Relaxed structures: SnPS3

In SnPS3, one P atom in 8 was replaced by Si, As or Te. All runs used one cell of 40 atoms, in which the atoms and the lattice relaxed.

SnPS3 (P21/c), relaxed in HSE06:
{"group": "P2_1/c", "cell": {"a": 6.564, "b": 7.793, "c": 11.455, "beta": 123.89}, "sites": [["P", "4e", 0.1247, 0.6015, 0.0723], ["S", "4e", 0.095, 0.2085, 0.9384], ["S", "4e", 0.3007, 0.6823, 0.9819], ["S", "4e", 0.3503, 0.0042, 0.7639], ["Sn", "4e", 0.235, 0.1513, 0.2786]]}

Si substituting for P in SnPS3 (P21/c), 1 in 8, relaxed in r2SCAN:
40
Lattice="6.5933 -7.5522 -0.0079 -6.5717 -7.5332 0.0333 6.37 0.0066 -9.5807" pbc="T T T"
S 4.281 -2.367 -9.35
S 4.271 -9.903 -9.3
S 5.347 -6.051 -9.008
S 5.36 -13.597 -8.929
P 6.746 -12.131 -8.875
P 6.767 -4.603 -8.908
Sn 3.444 -4.801 -7.558
Sn 3.288 -12.454 -7.453
S 9.034 -7.58 -7.322
S 2.447 -7.507 -7.248
S 7.112 -11.286 -7.071
S 7.094 -3.794 -7.103
Sn 6.158 -8.67 -6.893
Sn -0.476 -8.405 -6.651
P 2.815 -8.341 -5.451
P 9.372 -8.337 -5.456
S 4.188 -9.828 -5.402
S 4.16 -2.291 -5.405
S -1.179 -6.126 -5.027
S 5.31 -6.115 -5.029
S 7.622 -8.985 -4.59
S 1.109 -8.975 -4.507
S 2.187 -12.717 -4.192
S 2.234 -5.258 -4.161
Si -2.981 -6.691 -4.062
P 3.602 -6.745 -4.096
Sn 6.892 -6.429 -2.837
Sn 0.255 -6.466 -2.749
S -0.727 -11.317 -2.46
S -0.703 -3.799 -2.504
S 3.932 -7.587 -2.293
S -2.66 -7.538 -2.179
Sn 3.029 -2.517 -2.088
Sn 2.99 -10.261 -2.045
P -0.355 -2.998 -0.677
P -0.379 -10.526 -0.639
S 1.023 -9.066 -0.56
S 1.004 -1.501 -0.599
S 2.104 -12.766 -0.203
S 2.114 -5.249 -0.225

Si substituting for P in SnPS3 (P21/c), 1 in 8, relaxed in PBEsol:
40
Lattice="6.497 -7.3439 -0.0036 -6.4823 -7.3312 0.0289 6.2752 0.0098 -9.1471" pbc="T T T"
S 4.157 -2.243 -8.779
S 4.148 -9.647 -8.734
S 5.29 -5.905 -8.578
S 5.295 -13.275 -8.541
P 6.723 -11.828 -8.504
P 6.727 -4.464 -8.502
S 2.328 -7.319 -6.986
S 8.81 -7.334 -7.038
Sn 3.339 -4.538 -6.956
Sn 3.311 -11.95 -6.92
Sn 6.108 -8.256 -6.896
S 7.104 -10.954 -6.708
Sn -0.447 -8.165 -6.651
S 7.083 -3.637 -6.689
P 2.711 -8.137 -5.175
P 9.179 -8.117 -5.183
S 4.075 -2.285 -5.151
S 4.115 -9.601 -5.1
S -1.121 -5.909 -4.898
S 5.272 -5.911 -4.912
S 1.023 -8.751 -4.185
S 7.471 -8.766 -4.248
S 2.152 -12.336 -3.971
S 2.173 -5.063 -4.01
Si -2.867 -6.49 -3.876
P 3.587 -6.514 -3.927
Sn 6.741 -6.415 -2.507
S -0.813 -11.019 -2.418
Sn 0.191 -6.472 -2.437
S -0.804 -3.694 -2.421
Sn 2.991 -10.144 -2.273
Sn 2.946 -2.639 -2.215
S 3.948 -7.355 -2.125
S -2.494 -7.4 -2.025
P -0.442 -10.227 -0.596
P -0.429 -2.857 -0.6
S 0.979 -1.395 -0.561
S 0.958 -8.755 -0.517
S 2.136 -12.457 -0.318
S 2.145 -5.081 -0.305

Si substituting for P in SnPS3 (P21/c), 1 in 8, relaxed in HSE06:
40
Lattice="6.5968 -7.7036 -0.0047 -6.5565 -7.6679 -0.0027 6.3361 -0.0219 -9.4984" pbc="T T T"
S 4.253 -10.145 -9.274
S 4.262 -2.498 -9.315
S 5.326 -6.155 -8.945
S 5.338 -13.827 -8.835
P 6.716 -12.362 -8.801
P 6.744 -4.71 -8.845
Sn 3.431 -4.917 -7.488
Sn 3.201 -12.747 -7.341
S 9.065 -7.741 -7.287
S 2.451 -7.638 -7.215
S 7.074 -11.5 -7.006
S 7.062 -3.896 -7.049
Sn 6.15 -8.902 -6.912
Sn -0.481 -8.506 -6.594
S 4.174 -9.986 -5.393
P 2.814 -8.488 -5.429
P 9.359 -8.493 -5.414
S 4.14 -2.291 -5.347
S -1.172 -6.287 -4.987
S 5.294 -6.274 -4.988
S 7.601 -9.131 -4.581
S 1.115 -9.126 -4.493
S 2.198 -13.012 -4.218
P 3.593 -6.918 -4.065
Si -2.99 -6.847 -4.054
S 2.233 -5.426 -4.114
Sn 6.868 -6.555 -2.807
Sn 0.255 -6.559 -2.672
S -0.69 -11.559 -2.479
S -0.662 -3.91 -2.528
S 3.926 -7.774 -2.273
S -2.717 -7.675 -2.159
Sn 2.993 -10.457 -2.076
Sn 3.043 -2.528 -2.122
P -0.365 -10.756 -0.666
P -0.341 -3.097 -0.705
S 1.036 -9.295 -0.588
S 0.999 -1.585 -0.635
S 2.104 -12.971 -0.198
S 2.129 -5.329 -0.218

As substituting for P in SnPS3 (P21/c), 1 in 8, relaxed in r2SCAN (doubtful: the cells may differ in a second way, such as a distortion that only some of them made, so their differences needn't come from the stated change):
40
Lattice="6.6151 -7.6016 -0.0666 -6.6424 -7.6257 0.0859 6.493 0.0235 -9.9367" pbc="T T T"
S 4.347 -10.06 -9.494
S 4.371 -2.414 -9.453
S 5.4 -13.687 -9.287
S 5.42 -6.058 -9.287
P 6.86 -12.272 -9.205
P 6.878 -4.639 -9.2
Sn 3.536 -12.257 -7.958
Sn 3.546 -4.655 -7.955
Sn 6.408 -8.73 -7.844
Sn -0.122 -8.732 -7.713
S 9.091 -7.767 -7.485
S 7.125 -11.403 -7.395
S 2.552 -7.781 -7.396
S 7.158 -3.793 -7.379
P 9.373 -8.47 -5.637
P 2.825 -8.42 -5.511
S 4.191 -9.903 -5.303
S 4.157 -2.309 -5.346
S 5.329 -6.06 -5.108
S -1.184 -5.988 -5.036
S 7.726 -8.973 -4.556
S 1.126 -8.985 -4.514
S 2.151 -5.33 -4.393
P 3.613 -6.735 -4.26
S 2.076 -12.813 -4.238
As -3.006 -6.751 -4.168
Sn 0.34 -6.717 -2.994
Sn 6.835 -6.552 -2.968
Sn 3.135 -2.627 -2.855
Sn 3.215 -10.299 -2.842
S -0.728 -11.332 -2.426
S 3.862 -7.551 -2.427
S -0.717 -3.679 -2.4
S -2.676 -7.698 -2.247
P -0.444 -10.656 -0.556
P -0.437 -3.007 -0.531
S 0.89 -9.143 -0.373
S 0.927 -1.515 -0.357
S -4.541 -5.371 -0.06
S 2.088 -5.344 -0.126

As substituting for P in SnPS3 (P21/c), 1 in 8, relaxed in PBEsol (doubtful: the cells may differ in a second way, such as a distortion that only some of them made, so their differences needn't come from the stated change):
40
Lattice="6.5195 -7.4614 -0.0133 -6.5348 -7.4749 0.0064 6.3022 0.0021 -9.2138" pbc="T T T"
S 4.162 -9.834 -8.801
S 4.192 -2.345 -8.769
S 5.277 -13.479 -8.641
P 6.726 -12.044 -8.563
S 5.298 -6.003 -8.608
P 6.739 -4.561 -8.543
Sn 3.335 -12.073 -7.143
Sn -0.345 -8.462 -7.083
Sn 6.16 -8.439 -7.133
S 8.865 -7.498 -7.066
Sn 3.33 -4.666 -7.101
S 2.39 -7.491 -7.047
S 7.049 -11.175 -6.757
S 7.083 -3.693 -6.734
P 9.185 -8.338 -5.258
P 2.716 -8.254 -5.199
S 4.094 -9.744 -5.089
S 4.093 -2.305 -5.112
S 5.274 -6.003 -4.878
S -1.129 -5.938 -4.876
S 1.032 -8.855 -4.202
S 7.537 -8.881 -4.204
S 2.134 -5.184 -4.061
S 2.05 -12.56 -3.985
P 3.572 -6.622 -3.96
As -2.942 -6.653 -3.934
Sn 0.242 -6.56 -2.56
Sn 3.027 -10.24 -2.515
Sn 6.653 -6.464 -2.484
S -0.795 -11.194 -2.437
S -0.784 -3.742 -2.41
Sn 2.986 -2.693 -2.437
S 3.876 -7.46 -2.14
S -2.545 -7.593 -2.013
P -0.452 -10.429 -0.592
P -0.448 -2.952 -0.574
S 0.912 -8.932 -0.49
S 0.938 -1.465 -0.493
S 2.117 -12.669 -0.275
S 2.136 -5.192 -0.244

As substituting for P in SnPS3 (P21/c), 1 in 8, relaxed in HSE06 (doubtful: the cells may differ in a second way, such as a distortion that only some of them made, so their differences needn't come from the stated change):
40
Lattice="6.6146 -7.7067 -0.0893 -6.6537 -7.7416 0.1361 6.5511 0.0466 -10.0874" pbc="T T T"
S 4.399 -10.231 -9.635
S 4.425 -2.463 -9.596
S 5.453 -13.833 -9.4
S 5.474 -6.081 -9.418
P 6.903 -12.415 -9.332
P 6.926 -4.664 -9.342
Sn 3.611 -12.396 -8.091
Sn 3.631 -4.672 -8.1
Sn 6.461 -8.896 -7.985
Sn -0.052 -8.887 -7.792
S 9.114 -7.872 -7.58
S 7.147 -11.54 -7.526
S 2.589 -7.917 -7.453
S 7.193 -3.819 -7.522
P 9.395 -8.548 -5.728
P 2.847 -8.527 -5.563
S 4.162 -2.295 -5.409
S 4.203 -10.014 -5.339
S 5.341 -6.161 -5.147
S -1.185 -6.083 -5.04
S 1.148 -9.074 -4.571
S 7.756 -9.043 -4.639
S 2.167 -5.441 -4.448
P 3.625 -6.844 -4.32
S 2.088 -13.023 -4.242
As -3.003 -6.854 -4.183
Sn 0.383 -6.822 -3.051
Sn 6.868 -6.624 -3.029
Sn 3.258 -10.385 -2.884
Sn 3.145 -2.605 -2.947
S 3.853 -7.657 -2.484
S -0.723 -11.506 -2.409
S -0.704 -3.704 -2.393
S -2.68 -7.817 -2.277
P -0.452 -10.84 -0.541
P -0.438 -3.06 -0.517
S 0.866 -9.316 -0.349
S 0.914 -1.564 -0.33
S 2.074 -5.399 -0.11
S -4.556 -5.437 0.002

Te substituting for P in SnPS3 (P21/c), 1 in 8, spin-polarized, relaxed in r2SCAN (doubtful: the cells may differ in a second way, such as a distortion that only some of them made, so their differences needn't come from the stated change):
40
Lattice="6.806 -7.8423 0.024 -6.6153 -7.6748 0.1434 6.5475 0.0218 -9.8373" pbc="T T T"
S 4.474 -2.527 -9.322
S 4.564 -10.295 -9.208
S 5.63 -13.901 -9.061
S 5.555 -6.154 -9.062
P 6.996 -4.718 -9.064
P 7.092 -12.489 -8.981
Sn 3.652 -4.714 -7.836
Sn 3.733 -12.49 -7.735
Sn 6.634 -8.956 -7.599
Sn 0.007 -8.868 -7.65
S 2.73 -7.965 -7.338
S 7.318 -3.794 -7.281
S 7.374 -11.61 -7.179
S 9.314 -7.956 -7.219
P 3.018 -8.571 -5.454
P 9.585 -8.701 -5.389
S 4.373 -10.064 -5.198
S 4.192 -2.281 -5.24
S 5.485 -6.176 -5.077
S -0.941 -6.196 -4.965
S 2.285 -5.482 -4.451
S 1.31 -9.132 -4.437
S 2.048 -12.801 -4.274
S 7.955 -9.227 -4.316
P 3.772 -6.856 -4.221
Te -2.886 -6.643 -3.717
Sn 3.106 -10.629 -2.91
Sn 0.617 -6.786 -2.892
Sn 6.832 -6.445 -2.832
Sn 3.076 -2.74 -2.799
S 3.998 -7.587 -2.375
S -0.75 -3.914 -2.374
S -0.601 -11.47 -2.302
S -2.398 -8.155 -1.898
P -0.428 -3.151 -0.559
S 0.902 -1.614 -0.467
P -0.291 -10.855 -0.403
S 1.029 -9.331 -0.24
S 2.156 -5.46 -0.06
S 2.245 -13.201 -0.013

Te substituting for P in SnPS3 (P21/c), 1 in 8, spin-polarized, relaxed in PBEsol (doubtful: the cells may differ in a second way, such as a distortion that only some of them made, so their differences needn't come from the stated change):
40
Lattice="6.6281 -7.6166 0.0703 -6.508 -7.5119 0.0518 6.3136 0.0268 -9.1501" pbc="T T T"
S 4.216 -2.391 -8.668
S 5.42 -13.615 -8.469
S 4.307 -9.986 -8.547
S 5.375 -6.045 -8.463
P 6.79 -4.582 -8.451
P 6.862 -12.174 -8.41
Sn -0.31 -8.493 -7.056
Sn 3.395 -4.663 -7.085
Sn 6.336 -8.584 -6.952
S 2.464 -7.579 -7.006
Sn 3.43 -12.239 -6.935
S 9.046 -7.595 -6.846
S 7.161 -3.643 -6.677
S 7.206 -11.299 -6.608
P 2.799 -8.334 -5.168
S 4.184 -9.824 -5.02
P 9.308 -8.41 -5.012
S 4.099 -2.23 -4.984
S 5.346 -6.074 -4.828
S -1.008 -6.038 -4.809
S 1.911 -12.505 -4.144
S 7.623 -9.006 -4.055
S 1.118 -8.929 -4.141
S 2.191 -5.279 -4.046
P 3.635 -6.702 -3.923
Te -2.903 -6.458 -3.466
Sn 2.941 -10.419 -2.587
Sn 0.413 -6.638 -2.474
Sn 6.626 -6.501 -2.478
S -0.818 -3.877 -2.385
Sn 3.024 -2.776 -2.397
S -0.741 -11.304 -2.323
S 3.946 -7.529 -2.105
S -2.248 -8.035 -1.681
P -0.459 -3.034 -0.581
P -0.354 -10.567 -0.471
S 0.883 -1.503 -0.544
S 1.025 -9.081 -0.395
S 2.252 -12.823 -0.184
S 2.182 -5.272 -0.184

Te substituting for P in SnPS3 (P21/c), 1 in 8, spin-polarized, relaxed in HSE06 (doubtful: the cells may differ in a second way, such as a distortion that only some of them made, so their differences needn't come from the stated change):
40
Lattice="6.8344 -7.9498 0.0244 -6.602 -7.7443 0.1916 6.5885 0.034 -10" pbc="T T T"
S 4.542 -2.601 -9.461
S 4.642 -10.415 -9.368
S 5.687 -14.01 -9.199
S 5.606 -6.199 -9.158
P 7.044 -4.768 -9.193
P 7.148 -12.608 -9.109
Sn 3.711 -4.753 -7.971
Sn 3.829 -12.585 -7.876
Sn 0.091 -9.001 -7.759
Sn 6.694 -9.1 -7.716
S 2.799 -8.079 -7.402
S 7.369 -3.833 -7.422
S 7.396 -11.741 -7.301
S 9.354 -8.057 -7.277
P 9.632 -8.794 -5.454
P 3.069 -8.65 -5.508
S 4.196 -2.277 -5.313
S 4.414 -10.143 -5.232
S 5.509 -6.234 -5.119
S -0.914 -6.266 -4.956
S 1.365 -9.207 -4.499
S 2.301 -5.565 -4.529
S 8.018 -9.299 -4.357
S 2.099 -12.94 -4.27
P 3.793 -6.925 -4.288
Te -2.864 -6.721 -3.75
Sn 3.134 -10.712 -2.973
Sn 0.684 -6.854 -2.923
Sn 6.855 -6.465 -2.88
Sn 3.096 -2.723 -2.892
S 3.988 -7.642 -2.44
S -0.523 -11.567 -2.277
S -0.73 -4.001 -2.345
S -2.352 -8.208 -1.954
P -0.41 -3.239 -0.537
P -0.246 -10.986 -0.368
S 0.911 -1.699 -0.448
S 1.065 -9.463 -0.174
S 2.26 -13.338 0.043
S 2.156 -5.532 -0.024
